Cu2MnF8 (P21/c)

The starting structure is that of MgAu2F8 (P21/c), with Mg replaced by Mn, and Au replaced by Cu.

Method
VASP relaxed the atoms and the lattice in PBE+U, with PBE PAW potentials (F, Mn_pv, Cu), a 520 eV cutoff, Gaussian smearing of 0.05 eV, U = 3.9 eV on Mn d and 4×5×2 k-points along the computed cell's own vectors. r2SCAN was run once at that geometry, with no U, from the same starting spins. The spins are collinear and spin–orbit coupling is left out, so no moment has an orbital part. An atom's moment is the part within a sphere round it, so the atoms' moments needn't add up to the cell's. In a test, such moments on V to Ni lay typically 0.2 to 0.4 μB from measured ordered moments. In a test, a search of spin orders like the one below ended with antiparallel spins for three in four known antiferromagnets, and with parallel ones for seven in eight ferromagnets.

Computing times, on virtual CPUs of a shared server
Method | k-points | Work | Runs | Total CPU time
PBE+U (VASP) | 4×5×2 | 1 cell of 22 atoms, relaxed | 7 | 3.7 h
r2SCAN (VASP) | 4×5×2 | 1 cell of 22 atoms, fixed geometry | 1 | 78 min
A total includes any relaxation, mostly from another method's geometry, and further runs for band edges, spin states, other properties or references, whose cells and meshes can differ.

A machine-learned potential finds that the relaxed structure, once disturbed, distorts and gains about 10 meV per atom or more. The atoms moved far, or the cell changed much in shape, as it relaxed. So its bonds may not be those of the starting structure. The PBE+U formation energy is against the pure elements, each relaxed by the same method but with no U on Mn. It includes the fitted corrections of Wang et al. (2021) that the Materials Project uses: −0.462 eV for each F and −1.668 eV for each Mn. In a test on known compounds, such values lay typically 0.05 eV per atom from measured enthalpies, and over 0.18 in one case of ten. It doesn't show whether the crystal is stable against other compounds.

Structure
The crystal is monoclinic, P21/c (No. 14), with a = 5.484 Å, b = 4.639 Å, c = 10.960 Å, β = 106.0°. These and the sites are of the conventional cell, and the computed one has 22 atoms.

Element | Site | Position | Spin moment in PBE+U (μB) | Spin moment in r2SCAN (μB)
F | 4e | 0.5902, 0.2936, 0.1520 | 0.03 | 0.05
F | 4e | 0.1968, 0.2069, 0.4541 | 0.03 | 0.05
F | 4e | 0.3376, 0.7658, 0.0806 | 0.02 | 0.04
F | 4e | 0.0914, 0.2482, 0.2032 | 0.14 | 0.11
Mn | 2d | 1/2, 0, 1/2 | 3.21 | 2.93
Cu | 4e | 0.1203, 0.7474, 0.1903 | 0.64 | 0.74

Results
Property | Method and value
Net spin moment of the 22-atom cell | PBE+U gives 10.00 μB, r2SCAN gives 9.99 μB
Formation energy | PBE+U gives −2.087 eV/atom
Volume | PBE+U gives 12.18 Å³ per atom

In PBE+U the state given has parallel spins, and a gap at the computed k-points. Its spins started with sizes of 5 μB on Mn and 1 μB on Cu. The crystal was first relaxed from a start with parallel spins, and two other patterns of signs were then tried at that geometry. The first state is the one given. The nearest other had antiparallel spins that don't cancel, with a net moment of 2.00 μB for this cell, and lay within 1 meV per atom of Cu or Mn of it, above or below. So small a difference leaves the true order open. The relaxation kept the symmetry of the atoms and their starting spins. Any distortions of under 0.02 Å were then averaged out.